Tetragonal Ba2RhPdGa from first principles

The starting structure is a calculated one from the Alexandria database (agm004991896).

The geometry is from r2SCAN (our DFT code, 500 eV cutoff) under symmetry constraints. Single-point runs followed with the hybrid HSE12 (our DFT code). Values from PBEsol (our DFT code) and the machine-learned potential PET-MAD-S 1.6 follow a separate relaxation.

Computing times, on virtual CPUs of a shared AMD EPYC server
Method | k-points | One run
r2SCAN (our DFT code) | 7×7×2 | 68 s on 1 CPU
r2SCAN (VASP) | 7×7×2 | not given
PBEsol (our DFT code) | 7×7×2 | 39 s on 1 CPU
r2SCAN+SOC (our DFT code) | 7×7×2 | 3.6 min on 2 CPUs
r2SCAN-L (VASP) | 7×7×2 | not given
HSE06 (our DFT code) | 7×7×2 | 95 s on 6 CPUs
HSE12 (our DFT code) | 7×7×2 | 96 s on 6 CPUs
PET-MAD-S 1.6 | n/a | under 1 s on 1 CPU
PBEsol+DMFT (w2dynamics) | 8×8×2 | not given
One run is the wall time to compute the 10-atom cell from scratch, at fixed geometry with those k-points, plus any analysis of its bands, orbitals and charges, which differs between methods. DMFT's k-points and times are for primitive cells, which can have fewer atoms, and one run covers its bands and all the iterations of its loop.

HSE12 tends to make a metal's bands too wide and its moments too large, so a GGA is often nearer to measurement. HSE12 is a refit of the screened hybrid HSE06, with more exact exchange. The density of states is a broadened average over interpolated bands, and can be 20% or more from the value at the Fermi level itself.

The crystal is tetragonal (P4/nmm). Its primitive cell in extended XYZ format, in Å:
10
Lattice="4.4931 0 0 0 4.4931 0 0 0 14.8583" pbc="T T T"
Ga 2.247 0 13.769
Ga 0 2.247 1.089
Rh 0 0 0
Rh 2.247 2.247 0
Pd 2.247 0 5.732
Pd 0 2.247 9.127
Ba 2.247 0 2.522
Ba 0 2.247 12.336
Ba 2.247 0 8.967
Ba 0 2.247 5.891

Property | r2SCAN | PBEsol | PET-MAD-S 1.6 | HSE12
Formation energy (eV/atom) | −0.594 | −0.500 | −0.605 | n/a
Volume per atom (Å³) | 30.00 | 28.53 | 29.52 | n/a
Bulk modulus (GPa) | n/a | 35 | 34 | n/a
Density of states at E_F (states/eV per atom) | 0.39 | 0.41 | n/a | 0.32
Shear modulus (GPa) | n/a | 16 | 18 | n/a
Debye temperature from elasticity (K) | n/a | 170 | 184 | n/a
Highest phonon at Γ (cm⁻¹) | n/a | 237 | 224 | n/a

It has no band gap in r2SCAN. It has none in HSE06 or HSE12 either. With 10×10×3 k-points in place of 7×7×2, r2SCAN gives a density of states at E_F of 0.43 states/eV per atom. Dynamical mean-field theory (PBEsol+DMFT in w2dynamics; U = 4.5 eV and J = 0.67 eV on Rh d) describes the paramagnet at 600 K. Such results depend on U and J. The paramagnet is a Fermi liquid. It has a mass enhancement of 1.0 and no large unscreened d moment.

At 0 K, PBEsol finds no imaginary vibration at the zone centre.